Computed properties of La2TaNb3Ru6 (I4mm)

This crystal was built from YNb2Ru3 (P4/mmm) by replacing Y by La, then replacing 25% of the Nb by Ta in an ordered pattern.

How was it computed?
Structure relaxed by r2SCAN in a DFT program. Relaxed separately: the hybrid HSE03, PBEsol and the machine-learned potential PET-OMat-S.

Computing times, on virtual CPUs of a shared AMD EPYC server
Method | k-points | One run
r2SCAN | 7×7×7 | 2.6 min on 1 CPU
PBEsol | 7×7×7 | 1.7 min on 1 CPU
HSE03 | 7×7×7 | 54 s on 16 CPUs
PET-OMat-S | n/a | under 1 s on 1 CPU
One run is the wall time to compute the 12-atom cell from scratch, at fixed geometry with those k-points, plus any analysis of its bands, orbitals and charges, which differs between methods.

HSE03 tends to make a metal's bands too wide and its moments too large, so a GGA is often nearer to measurement. HSE03 is the screened hybrid HSE with about the range that was first printed for it, which is shorter than HSE06's. The density of states is a broadened average over interpolated bands, and can be 20% or more from the value at the Fermi level itself.

Where are the atoms?
data_La2TaNb3Ru6
_symmetry_space_group_name_H-M 'I4mm'
_symmetry_Int_Tables_number 107
_cell_length_a 4.465
_cell_length_b 4.465
_cell_length_c 21.76
_cell_angle_alpha 90
_cell_angle_beta 90
_cell_angle_gamma 90
loop_
_atom_site_label
_atom_site_fract_x
_atom_site_fract_y
_atom_site_fract_z
La1 0 0 0.9888
La2 0 0 0.5109
Ta1 0 0 0.8254
Nb1 0 0 0.3275
Nb2 0 0 0.6743
Nb3 0 0 0.1726
Ru1 0 0.5 0.2501
Ru2 0 0.5 0.3892
Ru3 0 0.5 0.111

What is known of its stability?
At 0 K, r2SCAN finds no imaginary vibration at the zone centre.

What does the calculation predict?
Property | r2SCAN | HSE03 | PBEsol | PET-OMat-S
Formation energy (eV/atom) | −0.305 | n/a | −0.225 | −0.216
Volume per atom (Å³) | 18.08 | 17.97 | 17.52 | 18.30
Bulk modulus (GPa) | n/a | n/a | 147 | 144
Density of states within 0.4 eV of E_F (states/eV per atom) | 0.58 | 0.48 | 0.67 | n/a
Shear modulus (GPa) | n/a | n/a | 58 | 52
Debye temperature from elasticity (K) | n/a | n/a | 300 | 286

It has no band gap in r2SCAN, and the states at the Fermi level are mainly Ru d, La d and Nb d. It has none in HSE03 either.